Relaxed structures: Li2Tl

In Li2Tl, one Tl atom in 12 was replaced by In or Pb. All runs used one cell of 36 atoms, in which the atoms and the lattice relaxed.

Li2Tl (Cmcm), relaxed in r2SCAN (our DFT code):
{"group": "Cmcm", "cell": {"a": 4.686, "b": 10.213, "c": 4.749}, "sites": [["Li", "4c", 0, 0.0834, 0.25], ["Li", "4c", 0, 0.2569, 0.75], ["Tl", "4c", 0, 0.4048, 0.25]]}

Li2Tl (Cmcm), relaxed in PBEsol (our DFT code):
{"group": "Cmcm", "cell": {"a": 4.653, "b": 10.128, "c": 4.719}, "sites": [["Li", "4c", 0, 0.0839, 0.25], ["Li", "4c", 0, 0.2566, 0.75], ["Tl", "4c", 0, 0.4045, 0.25]]}

Li2Tl (Cmcm), relaxed in SOGGA (VASP):
{"group": "Cmcm", "cell": {"a": 4.635, "b": 10.084, "c": 4.694}, "sites": [["Li", "4c", 0, 0.0846, 0.25], ["Li", "4c", 0, 0.2566, 0.75], ["Tl", "4c", 0, 0.4048, 0.25]]}

Li2Tl (Cmcm), relaxed in r2SCAN+rVV10 (our DFT code):
{"group": "Cmcm", "cell": {"a": 4.66, "b": 10.155, "c": 4.723}, "sites": [["Li", "4c", 0, 0.0839, 0.25], ["Li", "4c", 0, 0.2569, 0.75], ["Tl", "4c", 0, 0.4048, 0.25]]}

In substituting for Tl in Li2Tl (Cmcm), 1 in 12, relaxed in r2SCAN (our DFT code):
{"group": "Imm2", "cell": {"a": 9.486, "b": 14.069, "c": 10.202}, "sites": [["In", "2b", 0, 0.5, 0.4632], ["Li", "2a", 0, 0, 0.2914], ["Li", "2a", 0, 0, 0.6336], ["Li", "2b", 0, 0.5, 0.1337], ["Li", "2b", 0, 0.5, 0.7893], ["Li", "4c", 0.2494, 0.5, 0.9585], ["Li", "4c", 0.2495, 0.5, 0.6184], ["Li", "4d", 0, 0.1666, 0.1307], ["Li", "4d", 0, 0.1671, 0.7929], ["Li", "4d", 0, 0.3313, 0.29], ["Li", "4d", 0, 0.3339, 0.6319], ["Li", "8e", 0.2475, 0.3337, 0.4589], ["Li", "8e", 0.2496, 0.1664, 0.6184], ["Tl", "2a", 0, 0, 0.9713], ["Tl", "4c", 0.2492, 0.5, 0.2811], ["Tl", "4d", 0, 0.1663, 0.4706], ["Tl", "4d", 0, 0.3344, 0.9703], ["Tl", "8e", 0.2497, 0.1668, 0.2799]]}

In substituting for Tl in Li2Tl (Cmcm), 1 in 12, relaxed in PBEsol (our DFT code):
{"group": "Imm2", "cell": {"a": 9.423, "b": 13.964, "c": 10.117}, "sites": [["In", "2b", 0, 0.5, 0.4643], ["Li", "2a", 0, 0, 0.2907], ["Li", "2a", 0, 0, 0.6333], ["Li", "2b", 0, 0.5, 0.1331], ["Li", "2b", 0, 0.5, 0.7889], ["Li", "4c", 0.2492, 0.5, 0.6183], ["Li", "4c", 0.2496, 0.5, 0.9591], ["Li", "4d", 0, 0.1667, 0.1306], ["Li", "4d", 0, 0.1671, 0.7921], ["Li", "4d", 0, 0.3318, 0.29], ["Li", "4d", 0, 0.334, 0.6313], ["Li", "8e", 0.2479, 0.3335, 0.4593], ["Li", "8e", 0.2497, 0.1664, 0.6187], ["Tl", "2a", 0, 0, 0.9715], ["Tl", "4c", 0.2491, 0.5, 0.2808], ["Tl", "4d", 0, 0.1663, 0.4709], ["Tl", "4d", 0, 0.3342, 0.9706], ["Tl", "8e", 0.2498, 0.1667, 0.2795]]}

In substituting for Tl in Li2Tl (Cmcm), 1 in 12, relaxed in SOGGA (VASP):
{"group": "Imm2", "cell": {"a": 9.374, "b": 13.915, "c": 10.07}, "sites": [["In", "2b", 0, 0.5, 0.464], ["Li", "2a", 0, 0, 0.2901], ["Li", "2a", 0, 0, 0.6331], ["Li", "2b", 0, 0.5, 0.1332], ["Li", "2b", 0, 0.5, 0.7882], ["Li", "4c", 0.2494, 0.5, 0.6184], ["Li", "4c", 0.2495, 0.5, 0.9599], ["Li", "4d", 0, 0.1667, 0.1307], ["Li", "4d", 0, 0.167, 0.7914], ["Li", "4d", 0, 0.3319, 0.2893], ["Li", "4d", 0, 0.334, 0.6314], ["Li", "8e", 0.248, 0.3336, 0.46], ["Li", "8e", 0.2498, 0.1664, 0.6187], ["Tl", "2a", 0, 0, 0.9712], ["Tl", "4c", 0.2493, 0.5, 0.281], ["Tl", "4d", 0, 0.1664, 0.4705], ["Tl", "4d", 0, 0.3342, 0.9703], ["Tl", "8e", 0.2498, 0.1667, 0.2799]]}

In substituting for Tl in Li2Tl (Cmcm), 1 in 12, relaxed in r2SCAN+rVV10 (our DFT code):
{"group": "Imm2", "cell": {"a": 9.434, "b": 13.997, "c": 10.14}, "sites": [["In", "2b", 0, 0.5, 0.4633], ["Li", "2a", 0, 0, 0.2909], ["Li", "2a", 0, 0, 0.6335], ["Li", "2b", 0, 0.5, 0.1335], ["Li", "2b", 0, 0.5, 0.7889], ["Li", "4c", 0.2495, 0.5, 0.9591], ["Li", "4c", 0.2496, 0.5, 0.6184], ["Li", "4d", 0, 0.1665, 0.1308], ["Li", "4d", 0, 0.167, 0.7922], ["Li", "4d", 0, 0.3314, 0.2895], ["Li", "4d", 0, 0.3338, 0.6319], ["Li", "8e", 0.2478, 0.3336, 0.4594], ["Li", "8e", 0.2497, 0.1664, 0.6184], ["Tl", "2a", 0, 0, 0.9711], ["Tl", "4c", 0.2493, 0.5, 0.2812], ["Tl", "4d", 0, 0.1663, 0.4706], ["Tl", "4d", 0, 0.3342, 0.9702], ["Tl", "8e", 0.2497, 0.1668, 0.2799]]}

Pb substituting for Tl in Li2Tl (Cmcm), 1 in 12, relaxed in r2SCAN (our DFT code):
{"group": "Imm2", "cell": {"a": 9.545, "b": 14.188, "c": 10.105}, "sites": [["Li", "2a", 0, 0, 0.6129], ["Li", "2a", 0, 0, 0.959], ["Li", "2b", 0, 0.5, 0.1223], ["Li", "2b", 0, 0.5, 0.4574], ["Li", "4c", 0.2475, 0, 0.7921], ["Li", "4c", 0.2479, 0.5, 0.6277], ["Li", "4d", 0, 0.1671, 0.1183], ["Li", "4d", 0, 0.1689, 0.4578], ["Li", "4d", 0, 0.3327, 0.6184], ["Li", "4d", 0, 0.3328, 0.9572], ["Li", "8e", 0.2487, 0.1642, 0.2915], ["Li", "8e", 0.2495, 0.332, 0.134], ["Pb", "2a", 0, 0, 0.2847], ["Tl", "2b", 0, 0.5, 0.7762], ["Tl", "4c", 0.2428, 0.5, 0.9744], ["Tl", "4d", 0, 0.1642, 0.7792], ["Tl", "4d", 0, 0.3345, 0.2797], ["Tl", "8e", 0.2497, 0.3316, 0.4691]]}

Pb substituting for Tl in Li2Tl (Cmcm), 1 in 12, relaxed in PBEsol (our DFT code):
{"group": "Imm2", "cell": {"a": 9.49, "b": 14.099, "c": 10.006}, "sites": [["Li", "2a", 0, 0, 0.2923], ["Li", "2a", 0, 0, 0.6276], ["Li", "2b", 0, 0.5, 0.1362], ["Li", "2b", 0, 0.5, 0.7908], ["Li", "4c", 0.2476, 0.5, 0.9586], ["Li", "4c", 0.2477, 0, 0.1225], ["Li", "4d", 0, 0.167, 0.792], ["Li", "4d", 0, 0.1672, 0.1313], ["Li", "4d", 0, 0.3313, 0.2913], ["Li", "4d", 0, 0.3328, 0.6318], ["Li", "8e", 0.2488, 0.3354, 0.459], ["Li", "8e", 0.2497, 0.1679, 0.6165], ["Pb", "2b", 0, 0.5, 0.4661], ["Tl", "2a", 0, 0, 0.9739], ["Tl", "4c", 0.2433, 0, 0.7752], ["Tl", "4d", 0, 0.1658, 0.4708], ["Tl", "4d", 0, 0.3353, 0.9712], ["Tl", "8e", 0.2497, 0.1681, 0.2804]]}

Pb substituting for Tl in Li2Tl (Cmcm), 1 in 12, relaxed in SOGGA (VASP):
{"group": "Imm2", "cell": {"a": 9.437, "b": 14.045, "c": 9.966}, "sites": [["Li", "2a", 0, 0, 0.2916], ["Li", "2a", 0, 0, 0.6277], ["Li", "2b", 0, 0.5, 0.1358], ["Li", "2b", 0, 0.5, 0.7902], ["Li", "4c", 0.2477, 0, 0.1224], ["Li", "4c", 0.2477, 0.5, 0.9592], ["Li", "4d", 0, 0.1669, 0.7914], ["Li", "4d", 0, 0.1672, 0.1313], ["Li", "4d", 0, 0.3315, 0.2905], ["Li", "4d", 0, 0.3326, 0.6319], ["Li", "8e", 0.2489, 0.3353, 0.4596], ["Li", "8e", 0.2497, 0.1679, 0.6167], ["Pb", "2b", 0, 0.5, 0.4663], ["Tl", "2a", 0, 0, 0.9735], ["Tl", "4c", 0.2435, 0, 0.7755], ["Tl", "4d", 0, 0.1659, 0.4705], ["Tl", "4d", 0, 0.3352, 0.9708], ["Tl", "8e", 0.2497, 0.168, 0.2807]]}

Pb substituting for Tl in Li2Tl (Cmcm), 1 in 12, relaxed in r2SCAN+rVV10 (our DFT code):
{"group": "Imm2", "cell": {"a": 9.493, "b": 14.103, "c": 10.052}, "sites": [["Li", "2a", 0, 0, 0.2917], ["Li", "2a", 0, 0, 0.628], ["Li", "2b", 0, 0.5, 0.137], ["Li", "2b", 0, 0.5, 0.79], ["Li", "4c", 0.2476, 0.5, 0.9582], ["Li", "4c", 0.2477, 0, 0.1227], ["Li", "4d", 0, 0.1673, 0.7923], ["Li", "4d", 0, 0.1674, 0.1315], ["Li", "4d", 0, 0.3311, 0.2918], ["Li", "4d", 0, 0.3326, 0.6317], ["Li", "8e", 0.2487, 0.3359, 0.4593], ["Li", "8e", 0.2495, 0.1679, 0.6158], ["Pb", "2b", 0, 0.5, 0.4658], ["Tl", "2a", 0, 0, 0.9739], ["Tl", "4c", 0.2429, 0, 0.7756], ["Tl", "4d", 0, 0.1652, 0.4701], ["Tl", "4d", 0, 0.3361, 0.9706], ["Tl", "8e", 0.2496, 0.1688, 0.2809]]}
